Relaxed structures: Pd4AgAu2

The Au and Ag atoms of Pd4AgAu2 were arranged in different patterns on the sites that they share. All patterns used one cell of 14 atoms with 6 of these sites, and the atoms and the lattice relaxed.

Pd4AgAu2 (C2), C2 order, relaxed in PBEsol (VASP):
{"group": "C2", "cell": {"a": 4.84, "b": 19.65, "c": 4.841, "beta": 109.74}, "sites": [["Ag", "2a", 0, 0.8567, 0], ["Ag", "2b", 0, 0.4998, 0.5], ["Au", "2a", 0, 0, 0], ["Au", "2a", 0, 0.1442, 0], ["Au", "2b", 0, 0.3562, 0.5], ["Au", "2b", 0, 0.6443, 0.5], ["Pd", "2a", 0, 0.2854, 0], ["Pd", "2a", 0, 0.4283, 0], ["Pd", "2a", 0, 0.5716, 0], ["Pd", "2a", 0, 0.7152, 0], ["Pd", "2b", 0, 0.0718, 0.5], ["Pd", "2b", 0, 0.2157, 0.5], ["Pd", "2b", 0, 0.7856, 0.5], ["Pd", "2b", 0, 0.9283, 0.5]]}

Pd4AgAu2 (C2/m), relaxed in PBEsol (VASP):
{"group": "C2/m", "cell": {"a": 4.842, "b": 19.655, "c": 4.842, "beta": 109.86}, "sites": [["Ag", "4g", 0, 0.3559, 0], ["Au", "2b", 0, 0.5, 0], ["Au", "2c", 0, 0, 0.5], ["Au", "4h", 0, 0.1443, 0.5], ["Pd", "4g", 0, 0.0718, 0], ["Pd", "4g", 0, 0.2148, 0], ["Pd", "4h", 0, 0.2844, 0.5], ["Pd", "4h", 0, 0.4279, 0.5]]}

Pd4AgAu2 (C2), Imm2 order, relaxed in r2SCAN (VASP):
{"group": "C2", "cell": {"a": 4.899, "b": 19.876, "c": 2.804, "beta": 124.89}, "sites": [["Ag", "2a", 0, 0.8562, 0], ["Au", "2a", 0, 0.1448, 0], ["Au", "2a", 0, 0.9995, 0], ["Pd", "2a", 0, 0.2855, 0], ["Pd", "2a", 0, 0.428, 0], ["Pd", "2a", 0, 0.5717, 0], ["Pd", "2a", 0, 0.7159, 0]]}

Pd4AgAu2 (C2), Imm2 order, relaxed in PBEsol (VASP):
{"group": "C2", "cell": {"a": 4.845, "b": 19.651, "c": 2.778, "beta": 124.98}, "sites": [["Ag", "2a", 0, 0.1437, 0], ["Au", "2a", 0, 0.0004, 0], ["Au", "2a", 0, 0.8553, 0], ["Pd", "2a", 0, 0.2841, 0], ["Pd", "2a", 0, 0.4282, 0], ["Pd", "2a", 0, 0.572, 0], ["Pd", "2a", 0, 0.7146, 0]]}
